Relaxed structures: LiMnAs

A uniaxial stress strained LiMnAs along [110]. Positive strain is tensile. The atoms and the rest of the lattice relaxed, so that the only stress is the imposed one.

LiMnAs (P4/nmm), -1% uniaxial strain along [110], spin-polarized, relaxed in PBEsol (VASP):
{"group": "Cmme", "cell": {"a": 5.151, "b": 5.206, "c": 6.37}, "sites": [["As", "4g", 0, 0.25, 0.2406], ["Li", "4g", 0, 0.25, 0.6578], ["Mn", "4a", 0.25, 0, 0]]}

LiMnAs (P4/nmm), +1% uniaxial strain along [110], spin-polarized, relaxed in PBEsol (VASP):
{"group": "Cmme", "cell": {"a": 5.199, "b": 5.255, "c": 6.339}, "sites": [["As", "4g", 0, 0.25, 0.7606], ["Li", "4g", 0, 0.25, 0.3411], ["Mn", "4a", 0.25, 0, 0]]}

LiMnAs (P4/nmm), +2% uniaxial strain along [110], spin-polarized, relaxed in PBEsol (VASP):
{"group": "Cmme", "cell": {"a": 5.197, "b": 5.307, "c": 6.324}, "sites": [["As", "4g", 0, 0.25, 0.7612], ["Li", "4g", 0, 0.25, 0.3407], ["Mn", "4a", 0.25, 0, 0]]}

LiMnAs (P4/nmm), +2% uniaxial strain along [110], other dimensions held, spin-polarized, relaxed in PBEsol (VASP):
{"group": "Cmme", "cell": {"a": 5.203, "b": 5.307, "c": 6.354}, "sites": [["As", "4g", 0, 0.25, 0.7622], ["Li", "4g", 0, 0.25, 0.3407], ["Mn", "4a", 0.25, 0, 0]]}
